Relaxed structures: PdSn

The outermost plane of Pd on both faces of a (010) film of PdSn was replaced by Ag, Pt or Au. The film has 16 atoms in its cell. They relaxed, at the in-plane lattice that an earlier step gave it.

A (010) film of PdSn, about 8 Å thick, relaxed in PBE (VASP):
16
Lattice="6.4328 0 0 0 6.219 0 0 0 18.995" pbc="T T F"
Sn 2.688 1.09 6.458
Sn 0.529 4.199 6.458
Pd 5.211 0.061 6.696
Pd 4.438 3.171 6.696
Pd 1.988 3.005 8.424
Pd 1.228 6.114 8.424
Sn 5.843 1.896 8.552
Sn 3.806 5.006 8.552
Sn 2.627 1.213 10.443
Sn 0.59 4.323 10.443
Pd 5.204 0.105 10.571
Pd 4.445 3.214 10.571
Pd 1.994 3.048 12.299
Pd 1.222 6.158 12.299
Sn 5.904 2.02 12.537
Sn 3.745 5.129 12.537

A (010) film of PdSn, about 8 Å thick, with Ag for the outermost Pd, relaxed in PBE (VASP):
16
Lattice="6.4328 0 0 0 6.219 0 0 0 19.0685" pbc="T T F"
Sn 2.393 1.081 6.357
Sn 0.824 4.191 6.357
Ag 5.233 0.05 6.525
Ag 4.417 3.159 6.525
Pd 2.007 2.992 8.533
Pd 1.21 6.102 8.533
Sn 5.891 1.939 8.563
Sn 3.759 5.048 8.563
Pd 5.223 0.117 10.535
Sn 2.674 1.171 10.506
Pd 4.426 3.227 10.535
Sn 0.542 4.28 10.506
Ag 2.016 3.06 12.543
Ag 1.2 6.169 12.543
Sn 5.609 2.028 12.711
Sn 4.04 5.138 12.711

A (010) film of PdSn, about 8 Å thick, with Pt for the outermost Pd, relaxed in PBE (VASP):
16
Lattice="6.4328 0 0 0 6.219 0 0 0 19.0685" pbc="T T F"
Sn 2.722 1.135 6.374
Sn 0.494 4.244 6.374
Pt 5.152 0.053 6.815
Pt 4.497 3.162 6.815
Pd 1.932 3.001 8.362
Pd 1.284 6.111 8.362
Sn 5.862 1.86 8.661
Sn 3.787 4.969 8.661
Sn 2.646 1.25 10.408
Sn 0.571 4.359 10.408
Pd 5.149 0.108 10.707
Pd 4.5 3.218 10.707
Pt 1.935 3.057 12.254
Pt 1.281 6.166 12.254
Sn 5.939 1.975 12.695
Sn 3.71 5.084 12.695

A (010) film of PdSn, about 8 Å thick, with Au for the outermost Pd, relaxed in PBE (VASP):
16
Lattice="6.4328 0 0 0 6.219 0 0 0 19.0685" pbc="T T F"
Sn 2.549 1.132 6.213
Sn 0.667 4.242 6.213
Au 5.17 0.027 6.673
Au 4.48 3.136 6.673
Pd 1.893 3.007 8.353
Pd 1.323 6.117 8.353
Sn 5.883 1.842 8.68
Sn 3.767 4.951 8.68
Sn 2.666 1.268 10.389
Sn 0.55 4.377 10.389
Pd 5.109 0.102 10.715
Pd 4.54 3.212 10.715
Au 1.953 3.083 12.395
Au 1.263 6.192 12.395
Sn 5.766 1.977 12.856
Sn 3.884 5.087 12.856
